La6CoNi6Al16 (Fm-3m)

The starting structure is that of Hf6Co7Al16 (Fm-3m), with the Co on one of its sites replaced by Ni, and Hf replaced by La.

Method
VASP relaxed the atoms and the lattice in PBE, with PBE PAW potentials (Al, Co, Ni_pv, La), a 520 eV cutoff, Gaussian smearing of 0.1 eV and 4×4×4 k-points along the computed cell's own vectors. The spins are collinear and spin–orbit coupling is left out, so no moment has an orbital part. An atom's moment is the part within a sphere round it, so the atoms' moments needn't add up to the cell's.

Computing times, on virtual CPUs of a shared server
Method | k-points | Work | Runs | Total CPU time
PBE (VASP) | 4×4×4 | 1 cell of 29 atoms, relaxed | 4 | 7.3 h
A total includes any relaxation, mostly from another method's geometry, and further runs for band edges, spin states, other properties or references, whose cells and meshes can differ.

The PBE formation energy is against the pure elements, each relaxed by the same method, and has no fitted corrections. In a test on known compounds, such values lay typically 0.05 eV per atom from measured enthalpies, and over 0.18 in one case of ten. It doesn't show whether the crystal is stable against other compounds.

Structure
The crystal is cubic, Fm-3m (No. 225), with a = 12.726 Å. These and the sites are of the conventional cell, and the computed one has 29 atoms.

Element | Site | Position | Spin moment in PBE (μB)
Al | 32f | 0.1169, 0.1169, 0.1169 | 0.00
Al | 32f | 0.1739, 0.1739, 0.3261 | 0.00
Co | 4a | 0, 0, 0 | 0.00
Ni | 24d | 0, 1/4, 1/4 | 0.00
La | 24e | 0, 0, 0.3008 | 0.00

Results
Property | Method and value
Net spin moment of the 29-atom cell | PBE gives 0.00 μB
Formation energy | PBE gives −0.473 eV/atom
Volume | PBE gives 17.77 Å³ per atom

In PBE the state given has no atom with a moment of 0.1 μB or more, and no gap or one of under 0.1 eV. Its spins started with sizes of 2.5 μB on Co and 1.5 μB on Ni. The crystal was first relaxed from a start with parallel spins, and two other patterns of signs were then tried at that geometry. Both ended with much the same moments as the first. An order that wasn't tried may lie lower. The relaxation kept the symmetry of the atoms and their starting spins. Any distortions of under 0.02 Å were then averaged out.